Relaxed structures: YInAlN3

In YInAlN3, one Y atom in 6 was replaced by Ca or Ti. All runs used one cell of 36 atoms, in which the atoms and the lattice relaxed.

YInAlN3 (P21), relaxed in r2SCAN:
{"group": "P2_1", "cell": {"a": 6.059, "b": 5.344, "c": 6.065, "beta": 119.6}, "sites": [["Al", "2a", 0.346, 0.5101, 0.002], ["In", "2a", 0.3419, 0.0173, 0.3302], ["N", "2a", 0.0303, 0.5882, 0.7031], ["N", "2a", 0.3455, 0.6108, 0.301], ["N", "2a", 0.3843, 0.1589, 0.021], ["Y", "2a", 0.0148, 0.0267, 0.6891]]}

YInAlN3 (P21), relaxed in r2SCAN+rVV10:
{"group": "P2_1", "cell": {"a": 6.05, "b": 5.325, "c": 6.056, "beta": 119.59}, "sites": [["Al", "2a", 0.346, 0.5102, 0.002], ["In", "2a", 0.3419, 0.0179, 0.3304], ["N", "2a", 0.0302, 0.5876, 0.703], ["N", "2a", 0.3456, 0.6105, 0.301], ["N", "2a", 0.3845, 0.1585, 0.0214], ["Y", "2a", 0.0149, 0.0274, 0.6893]]}

YInAlN3 (P21), relaxed in revPBE0:
{"group": "P2_1", "cell": {"a": 6.066, "b": 5.359, "c": 6.072, "beta": 119.58}, "sites": [["Al", "2a", 0.3458, 0.5102, 0.0022], ["In", "2a", 0.3422, 0.0165, 0.3301], ["N", "2a", 0.0292, 0.5895, 0.7025], ["N", "2a", 0.3455, 0.6113, 0.302], ["N", "2a", 0.3831, 0.1582, 0.0205], ["Y", "2a", 0.0145, 0.0263, 0.6886]]}

Ca substituting for Y in YInAlN3 (P21), 1 in 6, spin-polarized, relaxed in r2SCAN:
36
Lattice="-3.0156 -5.3358 5.2465 -6.0806 5.3406 -0.0234 -3.0663 -5.3468 -5.2865" pbc="T T T"
N -8.349 -3.287 -3.48
Al -4.104 -2.716 -3.481
In -8.181 -0.056 -3.51
N -2.302 -3.25 -3.418
N -4.093 -6.207 -3.237
N -5.081 -3.497 -2.083
N -6.874 -0.563 -1.866
In -7.041 2.546 -1.859
N -6.864 -5.936 -1.833
Al -5.055 -5.367 -1.845
In -7.066 -2.734 -1.833
Al -5.047 -0.068 -1.843
N -10.286 -5.839 -0.209
N -4.168 -5.629 -0.178
Ca -10.264 -2.758 -0.163
N -4.183 -0.515 -0.186
Y -4.145 -2.91 -0.104
Y -4.122 2.511 -0.081
Y -8.045 -5.396 0.033
N -7.968 -8.541 0.116
N -7.94 -3.093 0.126
Y -8.012 -0.193 0.053
Y -1.945 -0.193 0.075
N -1.871 -3.138 0.154
In -5.113 -5.445 1.771
N -5.287 -3.259 1.824
Al -7.1 -2.727 1.79
In -5.081 -0.115 1.775
Al -7.073 2.621 1.764
N -7.131 -6.167 1.95
N -7.084 -0.853 2.02
N -2.043 -3.58 3.105
N -8.047 -3.518 3.218
N -3.803 -5.948 3.42
Al -8.062 -0.105 3.426
In -4.012 -2.751 3.472

Ca substituting for Y in YInAlN3 (P21), 1 in 6, spin-polarized, relaxed in PBEsol:
36
Lattice="-3.0135 -5.3159 5.2416 -6.0685 5.3149 -0.0247 -3.0593 -5.3188 -5.2706" pbc="T T T"
N -8.328 -3.271 -3.478
Al -4.098 -2.708 -3.48
In -8.159 -0.062 -3.511
N -2.294 -3.236 -3.409
N -4.082 -6.167 -3.237
N -5.079 -3.468 -2.069
N -6.87 -0.558 -1.853
N -6.858 -5.906 -1.82
Al -5.046 -5.344 -1.839
In -7.067 -2.724 -1.82
Al -5.038 -0.075 -1.839
In -7.033 2.534 -1.843
N -10.253 -5.838 -0.195
N -4.149 -5.584 -0.17
N -4.166 -0.528 -0.187
Y -4.137 -2.902 -0.097
Ca -10.244 -2.739 -0.148
Y -4.11 2.493 -0.08
Y -8.038 -5.375 0.03
N -7.965 -8.522 0.121
N -7.939 -3.088 0.128
N -1.884 -3.123 0.149
Y -7.993 -0.179 0.059
Y -1.942 -0.209 0.069
In -5.101 -5.417 1.775
N -5.274 -3.238 1.824
Al -7.092 -2.72 1.79
In -5.065 -0.12 1.766
Al -7.077 2.591 1.78
N -7.118 -6.133 1.936
N -7.068 -0.841 2.012
N -2.029 -3.544 3.148
N -8.04 -3.502 3.224
N -3.803 -5.921 3.42
Al -8.047 -0.086 3.428
In -3.989 -2.754 3.473

Ca substituting for Y in YInAlN3 (P21), 1 in 6, spin-polarized, relaxed in r2SCAN+rVV10:
36
Lattice="-3.0108 -5.3157 5.2381 -6.0716 5.3204 -0.0238 -3.0622 -5.3267 -5.2787" pbc="T T T"
N -8.336 -3.274 -3.475
Al -4.098 -2.706 -3.477
In -8.169 -0.057 -3.506
N -2.298 -3.232 -3.415
N -4.086 -6.182 -3.23
N -5.075 -3.481 -2.081
N -6.865 -0.557 -1.864
In -7.032 2.532 -1.855
N -6.854 -5.913 -1.83
Al -5.048 -5.348 -1.843
In -7.057 -2.725 -1.831
Al -5.041 -0.068 -1.841
N -10.271 -5.816 -0.208
N -4.162 -5.605 -0.178
Ca -10.251 -2.75 -0.168
N -4.177 -0.511 -0.187
Y -4.139 -2.902 -0.105
Y -4.115 2.497 -0.081
Y -8.034 -5.377 0.031
N -7.956 -8.508 0.115
N -7.932 -3.075 0.124
Y -8 -0.197 0.054
Y -1.941 -0.198 0.076
N -1.868 -3.123 0.153
In -5.105 -5.43 1.768
N -5.28 -3.246 1.821
Al -7.09 -2.718 1.787
In -5.071 -0.118 1.772
Al -7.062 2.609 1.762
N -7.121 -6.141 1.946
N -7.071 -0.848 2.019
N -2.04 -3.565 3.1
N -8.036 -3.502 3.212
N -3.796 -5.923 3.414
Al -8.049 -0.105 3.422
In -4.006 -2.745 3.466

Ca substituting for Y in YInAlN3 (P21), 1 in 6, spin-polarized, relaxed in revPBE0:
36
Lattice="-3.024 -5.3567 5.2573 -6.086 5.3638 -0.0144 -3.0641 -5.3735 -5.297" pbc="T T T"
N -8.345 -3.308 -3.473
Al -4.095 -2.73 -3.476
In -8.185 -0.047 -3.51
N -2.29 -3.268 -3.431
N -4.094 -6.235 -3.25
N -5.078 -3.512 -2.073
N -6.88 -0.573 -1.871
N -6.875 -5.967 -1.831
Al -5.058 -5.388 -1.845
In -7.059 -2.743 -1.829
Al -5.049 -0.065 -1.842
In -7.052 2.56 -1.848
N -10.292 -5.868 -0.202
N -4.173 -5.668 -0.172
N -4.187 -0.519 -0.172
Y -4.147 -2.917 -0.095
Ca -10.265 -2.759 -0.137
Y -4.126 2.524 -0.066
Y -8.05 -5.414 0.041
Y -8.02 -0.19 0.045
N -7.978 -8.583 0.121
N -7.943 -3.12 0.124
Y -1.95 -0.185 0.074
N -1.875 -3.171 0.16
Al -7.06 2.646 1.748
In -5.12 -5.463 1.776
N -5.285 -3.277 1.833
Al -7.107 -2.739 1.798
In -5.093 -0.109 1.784
N -7.137 -6.191 1.957
N -7.099 -0.854 2.011
N -2.067 -3.606 3.089
N -8.058 -3.524 3.242
N -3.82 -5.975 3.432
Al -8.077 -0.15 3.439
In -4.059 -2.74 3.493

Ca substituting for Y in YInAlN3 (P21), 1 in 6, spin-polarized, relaxed in HSE06:
36
Lattice="-3.0139 -5.329 5.2381 -6.0676 5.3366 -0.0148 -3.0555 -5.3465 -5.2795" pbc="T T T"
N -8.32 -3.29 -3.462
Al -4.084 -2.716 -3.466
In -8.161 -0.047 -3.501
N -2.283 -3.248 -3.42
N -4.08 -6.202 -3.238
N -5.064 -3.493 -2.068
N -6.859 -0.567 -1.867
N -6.853 -5.936 -1.827
Al -5.042 -5.362 -1.84
In -7.038 -2.73 -1.825
Al -5.034 -0.065 -1.837
In -7.03 2.545 -1.842
N -10.261 -5.835 -0.203
N -4.16 -5.637 -0.173
N -4.175 -0.516 -0.173
Y -4.135 -2.906 -0.095
Ca -10.237 -2.749 -0.144
Y -4.113 2.509 -0.067
Y -8.026 -5.387 0.038
Y -7.996 -0.196 0.045
N -7.953 -8.538 0.119
N -7.922 -3.096 0.123
Y -1.944 -0.187 0.075
N -1.87 -3.152 0.16
Al -7.039 2.631 1.746
In -5.104 -5.439 1.768
N -5.271 -3.26 1.826
Al -7.086 -2.724 1.792
In -5.076 -0.111 1.777
N -7.115 -6.157 1.948
N -7.075 -0.848 2.006
N -2.059 -3.585 3.079
N -8.034 -3.505 3.229
N -3.807 -5.942 3.419
Al -8.052 -0.144 3.425
In -4.041 -2.731 3.479

Ti substituting for Y in YInAlN3 (P21), 1 in 6, relaxed in r2SCAN:
36
Lattice="-2.9965 -5.3612 5.2089 -6.0351 5.3696 -0.0153 -3.0199 -5.3571 -5.2179" pbc="T T T"
Al -4.007 -2.733 -3.473
In -8.053 -0.07 -3.48
N -8.252 -3.28 -3.411
N -4.016 -6.219 -3.223
N -4.881 -3.582 -2.001
N -6.817 -5.928 -1.789
Al -4.99 -5.464 -1.815
N -10.877 -3.449 -1.774
In -6.961 -2.786 -1.778
N -6.802 -0.606 -1.798
Al -5.007 -0.04 -1.825
In -7.009 2.61 -1.813
N -4.217 -6.137 -0.173
N -10.165 -5.963 -0.171
N -4.114 -0.397 -0.174
Ti -10.132 -2.707 -0.075
Y -4.096 -2.694 -0.092
Y -4.104 2.474 -0.088
Y -8.023 -0.187 0.039
N -7.893 -8.539 0.131
Y -8.01 -5.43 0.072
Y -1.875 -0.11 0.07
N -1.912 -3.205 0.219
N -8.189 -3.027 0.157
N -5.128 -8.574 1.558
N -5.297 -3.267 1.718
In -5.08 -5.443 1.752
Al -7.118 -2.685 1.782
In -5.074 -0.075 1.771
Al -7.02 2.632 1.85
N -7.064 -6.23 1.978
N -7.078 -0.807 1.979
N -8.026 -3.539 3.162
N -3.753 -5.922 3.38
In -3.939 -2.756 3.433
Al -7.967 -0.029 3.453

Ti substituting for Y in YInAlN3 (P21), 1 in 6, relaxed in PBEsol:
36
Lattice="-2.9914 -5.3465 5.1947 -6.0224 5.3546 -0.0142 -3.0125 -5.3419 -5.2019" pbc="T T T"
Al -3.998 -2.728 -3.459
In -8.032 -0.071 -3.472
N -8.228 -3.269 -3.403
N -4.006 -6.194 -3.225
N -4.878 -3.562 -1.978
N -6.811 -5.909 -1.776
Al -4.98 -5.448 -1.807
N -10.856 -3.433 -1.756
In -6.949 -2.777 -1.766
N -6.793 -0.603 -1.786
Al -4.994 -0.041 -1.819
In -7 2.602 -1.799
N -4.202 -6.133 -0.17
N -10.132 -5.954 -0.169
N -4.091 -0.403 -0.172
Ti -10.109 -2.707 -0.067
Y -4.084 -2.682 -0.083
Y -4.092 2.469 -0.084
Y -8.015 -0.186 0.035
N -7.885 -8.527 0.133
Y -7.994 -5.407 0.071
Y -1.871 -0.106 0.063
N -1.92 -3.211 0.216
N -8.176 -3.026 0.155
N -5.113 -8.553 1.555
In -5.065 -5.424 1.742
N -5.277 -3.254 1.716
Al -7.102 -2.677 1.777
In -5.059 -0.075 1.76
Al -7.01 2.621 1.844
N -7.047 -6.204 1.96
N -7.062 -0.796 1.959
N -8.013 -3.521 3.167
N -3.751 -5.908 3.371
In -3.935 -2.746 3.431
Al -7.951 -0.03 3.442

Ti substituting for Y in YInAlN3 (P21), 1 in 6, relaxed in r2SCAN+rVV10:
36
Lattice="-2.991 -5.3442 5.1989 -6.0249 5.3527 -0.0156 -3.0149 -5.34 -5.2081" pbc="T T T"
Al -3.999 -2.726 -3.466
In -8.037 -0.074 -3.472
N -8.237 -3.267 -3.403
N -4.007 -6.198 -3.215
N -4.873 -3.57 -1.998
N -6.806 -5.907 -1.786
Al -4.981 -5.447 -1.81
N -10.861 -3.437 -1.772
In -6.949 -2.783 -1.771
N -6.789 -0.606 -1.793
Al -4.998 -0.039 -1.821
In -7 2.601 -1.81
N -4.212 -6.117 -0.172
N -10.149 -5.943 -0.172
N -4.104 -0.389 -0.173
Ti -10.115 -2.703 -0.075
Y -4.09 -2.682 -0.093
Y -4.098 2.462 -0.089
Y -8.012 -0.186 0.038
N -7.879 -8.507 0.129
Y -7.995 -5.418 0.074
Y -1.868 -0.11 0.071
N -1.909 -3.191 0.217
N -8.176 -3.017 0.155
N -5.119 -8.549 1.556
In -5.07 -5.424 1.747
N -5.288 -3.253 1.713
Al -7.107 -2.676 1.776
In -5.065 -0.076 1.767
Al -7.008 2.623 1.847
N -7.048 -6.21 1.978
N -7.066 -0.802 1.973
N -8.015 -3.526 3.153
N -3.747 -5.902 3.371
In -3.933 -2.748 3.424
Al -7.954 -0.029 3.445

Ti substituting for Y in YInAlN3 (P21), 1 in 6, relaxed in HSE06:
36
Lattice="-2.9887 -5.3515 5.1981 -6.0208 5.3587 -0.0173 -3.0157 -5.3476 -5.2094" pbc="T T T"
Al -3.999 -2.732 -3.468
In -8.036 -0.071 -3.479
N -8.231 -3.276 -3.406
N -4.007 -6.201 -3.223
N -4.879 -3.57 -1.99
N -6.809 -5.919 -1.788
Al -4.982 -5.454 -1.811
N -10.851 -3.438 -1.761
In -6.95 -2.775 -1.78
N -6.795 -0.604 -1.798
Al -4.998 -0.04 -1.823
In -6.991 2.607 -1.817
N -4.206 -6.137 -0.17
N -10.143 -5.961 -0.172
N -4.105 -0.396 -0.17
Ti -10.105 -2.703 -0.075
Y -4.087 -2.685 -0.091
Y -4.093 2.463 -0.09
Y -8.005 -0.182 0.037
N -7.875 -8.531 0.123
Y -7.995 -5.426 0.069
N -8.178 -3.027 0.146
Y -1.871 -0.113 0.067
N -1.909 -3.197 0.212
N -5.109 -8.564 1.548
In -5.07 -5.431 1.747
N -5.277 -3.264 1.716
Al -7.099 -2.681 1.774
In -5.062 -0.073 1.768
Al -7.002 2.627 1.845
N -7.046 -6.217 1.968
N -7.059 -0.802 1.967
N -8.008 -3.529 3.156
N -3.75 -5.915 3.369
In -3.926 -2.748 3.428
Al -7.95 -0.033 3.445
